Crystal record: CaMgMn (Pnma)

The starting structure is that of CaMgPd (Pnma), with Pd replaced by Mn.

VASP relaxed the atoms and the lattice in PBE, with PBE PAW potentials (Mg, Ca_pv, Mn_pv), a 520 eV cutoff, Gaussian smearing of 0.1 eV and 4×6×3 k-points along the computed cell's own vectors. The spins are collinear and spin–orbit coupling is left out, so no moment has an orbital part. An atom's moment is the part within a sphere round it, so the atoms' moments needn't add up to the cell's. In a test, such moments on V to Ni lay typically 0.2 to 0.4 μB from measured ordered moments. In a test, a search of spin orders like the one below ended with antiparallel spins for three in four known antiferromagnets, and with parallel ones for seven in eight ferromagnets.

Computing times, on virtual CPUs of a shared Intel Xeon server
Method | k-points | Work | Runs | Total CPU time
PBE (VASP) | 4×6×3 | 1 cell of 12 atoms, relaxed | 8 | 6.1 h
A total includes any relaxation, mostly from another method's geometry, and further runs for band edges, spin states, other properties or references, whose cells and meshes can differ.

The PBE formation energy is against the pure elements, each relaxed by the same method, and has no fitted corrections. In a test on known compounds, such values lay typically 0.05 eV per atom from measured enthalpies, and over 0.18 in one case of ten.

The crystal is orthorhombic, Pnma (No. 62), with a = 7.442 Å, b = 4.637 Å, c = 8.814 Å. These and the sites are of the conventional cell, and the computed one has 12 atoms.

Element | Site | Position | Spin moment in PBE (μB)
Mg | 4c | 0.1459, 1/4, 0.0550 | −0.03
Ca | 4c | 0.0250, 1/4, 0.6799 | −0.08
Mn | 4c | 0.2719, 1/4, 0.3663 | 3.82

Property | Method and value
Net spin moment of the 12-atom cell | PBE gives 15.24 μB
Formation energy | PBE gives 0.296 eV/atom
Volume | PBE gives 25.35 Å³ per atom

In PBE the state given has parallel spins, and no gap or one of under 0.1 eV. Its spins started with sizes of 4 μB on Mn. The crystal was first relaxed from a start with parallel spins, and two other patterns of signs were then tried at that geometry. The first state is the one given. The nearest other had antiparallel spins that cancel, and lay 33 meV per atom of Mn above it. An order that wasn't tried may lie lower. The relaxation kept the symmetry of the atoms and their starting spins. Any distortions of under 0.02 Å were then averaged out.

As the formation energy is positive, the crystal is unstable against its elements in this method.